Relaxed structures: La2Pt3InSi4

One point defect at a time was put into La2Pt3InSi4: Pt-on-Si antisite (site 2 of 3); La vacancy; Pt vacancy (5-fold site). The perfect cell has 30 atoms. Its lattice was held, and the atoms relaxed.

La2Pt3InSi4 (P-4m2), relaxed in r2SCAN:
{"group": "P-4m2", "cell": {"a": 4.303, "c": 10.293}, "sites": [["In", "1b", 0.5, 0.5, 0], ["La", "2g", 0, 0.5, 0.2617], ["Pt", "1a", 0, 0, 0], ["Pt", "2g", 0, 0.5, 0.6137], ["Si", "1c", 0.5, 0.5, 0.5], ["Si", "1d", 0, 0, 0.5], ["Si", "2g", 0, 0.5, 0.8497]]}

La2Pt3InSi4 (P-4m2), relaxed in PBEsol:
{"group": "P-4m2", "cell": {"a": 4.273, "c": 10.207}, "sites": [["In", "1b", 0.5, 0.5, 0], ["La", "2g", 0, 0.5, 0.2613], ["Pt", "1a", 0, 0, 0], ["Pt", "2g", 0, 0.5, 0.6142], ["Si", "1c", 0.5, 0.5, 0.5], ["Si", "1d", 0, 0, 0.5], ["Si", "2g", 0, 0.5, 0.8496]]}

A neutral Pt-on-Si antisite (site 2 of 3) in La2Pt3InSi4 (P-4m2), 30-atom cell, relaxed in r2SCAN:
{"group": "C222", "cell": {"a": 6.086, "b": 18.257, "c": 10.293}, "sites": [["In", "2b", 0, 0.5, 0], ["In", "4g", 0, 0.1659, 0], ["La", "4k", 0.25, 0.25, 0.2578], ["La", "8l", 0.2427, 0.0822, 0.7383], ["Pt", "2a", 0, 0, 0], ["Pt", "2d", 0, 0, 0.5], ["Pt", "4g", 0, 0.3329, 0], ["Pt", "4k", 0.25, 0.25, 0.6167], ["Pt", "8l", 0.2276, 0.4108, 0.3803], ["Si", "2c", 0, 0.5, 0.5], ["Si", "4h", 0, 0.1636, 0.5], ["Si", "4h", 0, 0.327, 0.5], ["Si", "4k", 0.25, 0.25, 0.8503], ["Si", "8l", 0.2405, 0.4145, 0.1491]]}

A neutral Pt-on-Si antisite (site 2 of 3) in La2Pt3InSi4 (P-4m2), 30-atom cell, relaxed in PBEsol:
{"group": "C222", "cell": {"a": 6.043, "b": 18.13, "c": 10.207}, "sites": [["In", "2b", 0, 0.5, 0], ["In", "4g", 0, 0.1661, 0], ["La", "4k", 0.25, 0.25, 0.2579], ["La", "8l", 0.2427, 0.0822, 0.739], ["Pt", "2a", 0, 0, 0], ["Pt", "2d", 0, 0, 0.5], ["Pt", "4g", 0, 0.3326, 0], ["Pt", "4k", 0.25, 0.25, 0.6169], ["Pt", "8l", 0.2282, 0.4111, 0.3798], ["Si", "2c", 0, 0.5, 0.5], ["Si", "4h", 0, 0.1633, 0.5], ["Si", "4h", 0, 0.3274, 0.5], ["Si", "4k", 0.25, 0.25, 0.8502], ["Si", "8l", 0.2412, 0.4146, 0.1488]]}

A neutral La vacancy in La2Pt3InSi4 (P-4m2), 30-atom cell, relaxed in r2SCAN:
29
Lattice="4.3031 -4.3031 0 -8.6063 -4.3031 0 0 0 -10.2927" pbc="T T T"
In -2.152 -2.152 -10.29
In -2.26 -6.464 -10.205
In -6.346 -6.445 -10.205
Si -6.455 -4.303 -8.709
Si -2.208 -4.306 -8.722
Si 2.208 -4.3 -8.722
La -0.037 -6.467 -7.607
La 0.038 -2.139 -7.607
Pt -6.455 -4.303 -6.319
Pt -2.146 -4.285 -6.314
Pt 2.146 -4.322 -6.314
Si -4.305 -8.556 -5.187
Si -6.405 -6.458 -5.198
Si -2.202 -6.452 -5.198
Si -4.301 -4.353 -5.187
Si 0 -4.303 -5.132
Si -2.152 -2.152 -5.124
Pt -4.321 -2.163 -3.983
Pt 0.018 -2.14 -3.983
Pt -4.303 -6.455 -3.949
La -6.455 -4.303 -2.688
La -2.157 -4.308 -2.683
La 2.157 -4.299 -2.683
Si -4.303 -6.455 -1.56
Si -0.046 -6.448 -1.534
Si 0.046 -2.159 -1.534
Pt -4.306 -4.233 -0.054
Pt 0.003 -0.07 -0.054
Pt 0 -4.303 -0.04

A neutral La vacancy in La2Pt3InSi4 (P-4m2), 30-atom cell, relaxed in PBEsol:
29
Lattice="4.2731 -4.2731 0 -8.5463 -4.2732 0 0 0 -10.2065" pbc="T T T"
In -6.319 -6.404 -10.134
In -2.227 -6.416 -10.134
Si -2.189 -4.274 -8.656
Si 2.188 -4.272 -8.656
Si -6.41 -4.273 -8.647
La -0.031 -6.418 -7.543
La 0.031 -2.128 -7.543
Pt -6.41 -4.273 -6.276
Pt -2.129 -4.255 -6.268
Pt 2.129 -4.291 -6.268
Si -4.274 -8.507 -5.14
Si -6.371 -6.412 -5.149
Si -2.176 -6.408 -5.149
Si -4.272 -4.313 -5.14
Si 0 -4.273 -5.087
Si -2.137 -2.137 -5.077
Pt -4.273 -6.41 -3.916
Pt -4.289 -2.148 -3.942
Pt 0.016 -2.125 -3.942
La -6.41 -4.273 -2.66
La -2.143 -4.278 -2.655
La 2.143 -4.268 -2.655
Si -4.273 -6.41 -1.545
Si -0.044 -6.399 -1.526
Si 0.044 -2.147 -1.526
Pt 0 -4.273 -0.022
Pt -4.278 -4.215 -0.047
In -2.137 -2.137 -0.004
Pt 0.005 -0.058 -0.047

A neutral Pt vacancy (5-fold site) in La2Pt3InSi4 (P-4m2), 30-atom cell, relaxed in r2SCAN:
29
Lattice="4.3031 -4.3031 0 -8.6063 -4.3031 0 0 0 -10.2927" pbc="T T T"
Pt 0 -4.303 -10.201
In -2.152 -2.152 -10.223
Pt -4.324 -4.091 -10.058
Pt 0.021 -0.212 -10.058
Si -2.154 -4.363 -8.698
Si -6.455 -4.303 -8.709
Si 2.154 -4.243 -8.698
La 0 -6.428 -7.554
La 0 -2.178 -7.554
La -4.303 -6.455 -7.453
Pt -6.455 -4.303 -6.207
Pt -2.157 -4.304 -6.22
Pt 2.157 -4.302 -6.22
Si -2.101 -6.442 -5.077
Si 0 -4.303 -5.057
Si -4.296 -4.227 -5.079
Si -2.152 -2.152 -5.059
Si 2.101 -2.164 -5.077
Si -0.007 -0.076 -5.079
Si -4.303 -6.455 -3.863
Pt 0.012 -6.424 -3.843
Pt -0.012 -2.183 -3.843
La -6.455 -4.303 -2.666
La -2.193 -4.306 -2.614
La 2.193 -4.3 -2.614
Si -0.133 -6.418 -1.358
Si 0.133 -2.188 -1.358
In -2.622 -6.472 -0.135
In -5.984 -6.437 -0.135

A neutral Pt vacancy (5-fold site) in La2Pt3InSi4 (P-4m2), 30-atom cell, relaxed in PBEsol:
29
Lattice="4.2731 -4.2731 0 -8.5463 -4.2732 0 0 0 -10.2065" pbc="T T T"
Pt 0 -4.273 -10.111
In -2.137 -2.137 -10.14
Pt -4.295 -4.06 -9.982
Pt 0.022 -0.213 -9.982
Si -6.41 -4.273 -8.637
Si -2.131 -4.346 -8.629
Si 2.131 -4.201 -8.629
La 0.002 -6.389 -7.487
La -0.002 -2.158 -7.487
La -4.273 -6.41 -7.414
Pt -6.41 -4.273 -6.161
Pt -2.149 -4.282 -6.176
Pt 2.149 -4.264 -6.176
Si -2.11 -6.4 -5.022
Si 0 -4.273 -5.023
Si -4.268 -4.223 -5.024
Si -2.137 -2.137 -5.024
Si 2.11 -2.147 -5.022
Si -0.005 -0.05 -5.024
Pt 0.007 -6.383 -3.811
Pt -0.007 -2.164 -3.811
Si -4.273 -6.41 -3.725
La -6.41 -4.273 -2.646
La -2.173 -4.264 -2.596
La 2.173 -4.282 -2.596
Si -0.143 -6.368 -1.349
Si 0.143 -2.178 -1.349
In -5.918 -6.393 -0.167
In -2.629 -6.427 -0.167
